Crystal record: TiHf2Ga (P4/mmm)

TiHf2Ga was built from TiNb2Ga (P4/mmm) by replacing Nb by Hf.

How was it computed?
r2SCAN: meta-GGA DFT (our DFT code), gave the structure
PBEsol: plane-wave DFT (our DFT code), relaxed for itself

Computing times, on virtual CPUs of a shared AMD EPYC server
Method | k-points | One run
r2SCAN (our DFT code) | 9×9×8 | 34 s on 1 CPU
PBEsol (our DFT code) | 9×9×8 | 20 s on 1 CPU
r2SCAN+SOC (our DFT code) | 9×9×8 | 60 s on 1 CPU
r2SCAN-L (VASP) | 9×9×8 | not given
HSE06 (our DFT code) | 7×7×7 | 33 s on 4 CPUs
One run is the wall time to compute the 4-atom cell from scratch, at fixed geometry with those k-points, plus any analysis of its bands, orbitals and charges, which differs between methods.

The plasma energy is the unscreened one, from the bands' slopes on the Fermi surface, which was sampled on a fine grid of its own, and not on the k-mesh. It is not the plasmon's energy, which is shifted by transitions between bands. Among metals that have been measured, Drude fits to optical data mostly come within 10% of such values for simple and noble metals. They are up to about 40% lower for transition metals and their compounds, and lower still for strongly correlated ones. The mean over directions is a root mean square. Spin-orbit coupling can matter with Hf: in tests on metals with 5d elements, it lowered the plasma energy by 5% typically and 17% at most. The product ρλ of resistivity and mean free path follows from the Fermi surface alone, which was sampled on a fine grid of its own, and not on the k-mesh. It assumes one mean free path λ for all electrons, and gives neither ρ nor λ by itself. The smaller it is, the less resistivity a thin film's or wire's surfaces add. As a guide to real films it is rough: among metals that have been measured, fits to resistivity against thickness match it for some, and are larger for most, at times tenfold. The mean over directions is a harmonic one. Spin-orbit coupling can matter with Hf: in tests on W and Pt, it raised ρλ by 10 to 25%.

Where are the atoms?
The crystal is tetragonal (P4/mmm). Its primitive cell in JSON:
{"lattice_angstrom": [[4.2443, 0.0, 0.0], [0.0, 4.2443, 0.0], [0.0, 0.0, 4.1259]], "species": ["Ti", "Ga", "Hf", "Hf"], "fractional": [[0.0, 0.0, 0.0], [0.5, 0.5, 0.0], [0.0, 0.5, 0.5], [0.5, 0.0, 0.5]]}

What is known of its stability?
At 0 K, PBEsol finds no imaginary vibration in a supercell of 192 atoms.

What does the calculation predict?
Method | Formation energy (eV/atom) | Volume per atom (Å³) | Drude plasma energy (mean over directions), in eV | Resistivity times mean free path, ρλ (mean over directions), in 10⁻¹⁶ Ω m²
r2SCAN | −0.272 | 18.58 | 3.70 | 13.0
PBEsol | −0.293 | 18.07 | 3.79 | 12.7

It has no band gap in r2SCAN, and the states at the Fermi level are mainly Hf d and Ti d. It has none in HSE06 either.